Relaxed structures: Au3Cu

In Au3Cu, one Au atom in 24 was replaced by Be or Rh. All runs used one cell of 32 atoms, in which the atoms and the lattice relaxed.

Be substituting for Au in Au3Cu (Pm-3m), 1 in 24, relaxed in r2SCAN:
{"group": "P4/mmm", "cell": {"a": 8.059, "c": 7.844}, "sites": [["Au", "1b", 0, 0, 0.5], ["Au", "1c", 0.5, 0.5, 0], ["Au", "1d", 0.5, 0.5, 0.5], ["Au", "2e", 0, 0.5, 0.5], ["Au", "2f", 0, 0.5, 0], ["Au", "8s", 0, 0.2424, 0.2343], ["Au", "8t", 0.2482, 0.5, 0.253], ["Be", "1a", 0, 0, 0], ["Cu", "4j", 0.253, 0.253, 0], ["Cu", "4k", 0.246, 0.246, 0.5]]}

Be substituting for Au in Au3Cu (Pm-3m), 1 in 24, relaxed in PBEsol:
{"group": "P4/mmm", "cell": {"a": 7.986, "c": 7.784}, "sites": [["Au", "1b", 0, 0, 0.5], ["Au", "1c", 0.5, 0.5, 0], ["Au", "1d", 0.5, 0.5, 0.5], ["Au", "2e", 0, 0.5, 0.5], ["Au", "2f", 0, 0.5, 0], ["Au", "8s", 0, 0.243, 0.2357], ["Au", "8t", 0.2483, 0.5, 0.2527], ["Be", "1a", 0, 0, 0], ["Cu", "4j", 0.2526, 0.2526, 0], ["Cu", "4k", 0.2462, 0.2462, 0.5]]}

Be substituting for Au in Au3Cu (Pm-3m), 1 in 24, relaxed in r2SCAN+SOC:
{"group": "P4/mmm", "cell": {"a": 8.034, "c": 7.824}, "sites": [["Au", "1b", 0, 0, 0.5], ["Au", "1c", 0.5, 0.5, 0], ["Au", "1d", 0.5, 0.5, 0.5], ["Au", "2e", 0, 0.5, 0.5], ["Au", "2f", 0, 0.5, 0], ["Au", "8s", 0, 0.2426, 0.2349], ["Au", "8t", 0.2482, 0.5, 0.2529], ["Be", "1a", 0, 0, 0], ["Cu", "4j", 0.2527, 0.2527, 0], ["Cu", "4k", 0.2461, 0.2461, 0.5]]}

Be substituting for Au in Au3Cu (Pm-3m), 1 in 24, relaxed in HSE06:
{"group": "P4/mmm", "cell": {"a": 8.067, "c": 7.902}, "sites": [["Au", "1b", 0, 0, 0.5], ["Au", "1c", 0.5, 0.5, 0], ["Au", "1d", 0.5, 0.5, 0.5], ["Au", "2e", 0, 0.5, 0.5], ["Au", "2f", 0, 0.5, 0], ["Au", "8s", 0, 0.2428, 0.2351], ["Au", "8t", 0.2483, 0.5, 0.2526], ["Be", "1a", 0, 0, 0], ["Cu", "4j", 0.2528, 0.2528, 0], ["Cu", "4k", 0.2464, 0.2464, 0.5]]}

Be substituting for Au in Au3Cu (Pm-3m), 1 in 24, relaxed in HISS:
{"group": "P4/mmm", "cell": {"a": 8.056, "c": 7.902}, "sites": [["Au", "1b", 0, 0, 0.5], ["Au", "1c", 0.5, 0.5, 0], ["Au", "1d", 0.5, 0.5, 0.5], ["Au", "2e", 0, 0.5, 0.5], ["Au", "2f", 0, 0.5, 0], ["Au", "8s", 0, 0.2431, 0.2357], ["Au", "8t", 0.2484, 0.5, 0.2524], ["Be", "1a", 0, 0, 0], ["Cu", "4j", 0.2527, 0.2527, 0], ["Cu", "4k", 0.2466, 0.2466, 0.5]]}

Rh substituting for Au in Au3Cu (Pm-3m), 1 in 24, relaxed in r2SCAN:
{"group": "P4/mmm", "cell": {"a": 8.019, "c": 7.96}, "sites": [["Au", "1b", 0, 0, 0.5], ["Au", "1c", 0.5, 0.5, 0], ["Au", "1d", 0.5, 0.5, 0.5], ["Au", "2e", 0, 0.5, 0.5], ["Au", "2f", 0, 0.5, 0], ["Au", "8s", 0, 0.248, 0.2467], ["Au", "8t", 0.2496, 0.5, 0.2498], ["Cu", "4j", 0.2438, 0.2438, 0], ["Cu", "4k", 0.2487, 0.2487, 0.5], ["Rh", "1a", 0, 0, 0]]}

Rh substituting for Au in Au3Cu (Pm-3m), 1 in 24, relaxed in PBEsol:
{"group": "P4/mmm", "cell": {"a": 7.92, "c": 7.946}, "sites": [["Au", "1b", 0, 0, 0.5], ["Au", "1c", 0.5, 0.5, 0], ["Au", "1d", 0.5, 0.5, 0.5], ["Au", "2e", 0, 0.5, 0.5], ["Au", "2f", 0, 0.5, 0], ["Au", "8s", 0, 0.2482, 0.2471], ["Au", "8t", 0.2496, 0.5, 0.2499], ["Cu", "4j", 0.2447, 0.2447, 0], ["Cu", "4k", 0.2488, 0.2488, 0.5], ["Rh", "1a", 0, 0, 0]]}

Rh substituting for Au in Au3Cu (Pm-3m), 1 in 24, relaxed in r2SCAN+SOC:
{"group": "P4/mmm", "cell": {"a": 7.983, "c": 7.964}, "sites": [["Au", "1b", 0, 0, 0.5], ["Au", "1c", 0.5, 0.5, 0], ["Au", "1d", 0.5, 0.5, 0.5], ["Au", "2e", 0, 0.5, 0.5], ["Au", "2f", 0, 0.5, 0], ["Au", "8s", 0, 0.2482, 0.247], ["Au", "8t", 0.2497, 0.5, 0.2499], ["Cu", "4j", 0.2443, 0.2443, 0], ["Cu", "4k", 0.2487, 0.2487, 0.5], ["Rh", "1a", 0, 0, 0]]}

Rh substituting for Au in Au3Cu (Pm-3m), 1 in 24, relaxed in HSE06:
{"group": "P4/mmm", "cell": {"a": 8.025, "c": 8.007}, "sites": [["Au", "1b", 0, 0, 0.5], ["Au", "1c", 0.5, 0.5, 0], ["Au", "1d", 0.5, 0.5, 0.5], ["Au", "2e", 0, 0.5, 0.5], ["Au", "2f", 0, 0.5, 0], ["Au", "8s", 0, 0.248, 0.2466], ["Au", "8t", 0.2495, 0.5, 0.2498], ["Cu", "4j", 0.244, 0.244, 0], ["Cu", "4k", 0.2486, 0.2486, 0.5], ["Rh", "1a", 0, 0, 0]]}

Rh substituting for Au in Au3Cu (Pm-3m), 1 in 24, relaxed in HISS:
{"group": "P4/mmm", "cell": {"a": 8.015, "c": 8.002}, "sites": [["Au", "1b", 0, 0, 0.5], ["Au", "1c", 0.5, 0.5, 0], ["Au", "1d", 0.5, 0.5, 0.5], ["Au", "2e", 0, 0.5, 0.5], ["Au", "2f", 0, 0.5, 0], ["Au", "8s", 0, 0.248, 0.2466], ["Au", "8t", 0.2495, 0.5, 0.2498], ["Cu", "4j", 0.244, 0.244, 0], ["Cu", "4k", 0.2485, 0.2485, 0.5], ["Rh", "1a", 0, 0, 0]]}
